Trigonal Ba2CaMg6Sb6 from first principles

This crystal was derived from CaMg2Sb2 (P-3m1) by replacing 66.7% of the Ca by Ba in an ordered pattern.

The geometry is from r2SCAN (VASP, 520 eV cutoff) under symmetry constraints. Single-point runs followed with the hybrid HSE06 (VASP).

Computing times, on virtual CPUs of a shared Intel Xeon server
Method | k-points | One run
r2SCAN (VASP) | 4×4×4 | 4.2 min on 4 CPUs
MS0 (VASP) | 4×4×4 | 7.6 min on 2 CPUs
r2SCAN+D4 (VASP) | 4×4×4 | 12 min on 2 CPUs
HSE06 (VASP) | 2×2×2 | 5.4 min on 4 CPUs
One run is the wall time to compute the 15-atom cell from scratch, at fixed geometry with those k-points, plus any analysis of its bands, orbitals and charges, which differs between methods.

Spin-orbit coupling is left out of the properties listed below, though the crystal holds Sb. For the thermal conductivity, force constants were fitted to randomly displaced supercells, with k-meshes of their own, for the phonons' Boltzmann equation with three-phonon, four-phonon and isotope scattering. The crystal is perfect, ordered and at its 0 K volume, and conduction and scattering by electrons are left out. With r2SCAN or PBEsol, half of about 90 measured crystals came within a fifth and nine in ten within a factor of 2, not counting the softest and most anharmonic, for which no value is given. Heat that tunnels between modes is added, by Wigner's formula. Where no program gave Born charges under r2SCAN, PBEsol's were used, which in eleven tests changed a value by up to 4%. A random alloy can conduct several times less than an ordered one, and tens of times less if its masses differ widely. A learned potential lacks long-range dipole forces, and is typically 10 to 25% from DFT.

Trigonal, P-31m (No. 162), with a = 8.231 Å, c = 8.011 Å
Mg 6k (0, 0.3337, 0.625)
Ba 2c (1/3, 2/3, 0)
Ca 1a (0, 0, 0)
Sb 6k (0, 0.3269, 0.263)

Method | Band gap (eV) | Formation energy (eV/atom) | Volume per atom (Å³) | Mean lattice thermal conductivity at 300 K (W/(m K))
r2SCAN | 1.24 | −0.918 | 31.33 | 3.45
HSE06 | 1.42 | n/a | n/a | n/a

In r2SCAN the gap is indirect; the valence edge is mainly Sb p. The machine-learned potential PET-OMat-S disagrees on the mean lattice thermal conductivity at 300 K, giving 2.28 W/(m K). PBEsol in the program VASP disagrees on the band gap, giving 0.83 eV.

At 0 K, r2SCAN finds no imaginary vibration at the zone centre. Its r2SCAN energy of mixing from CaMg2Sb2 and BaMg2Sb2 in the P-3m1 structure is +15 meV/atom.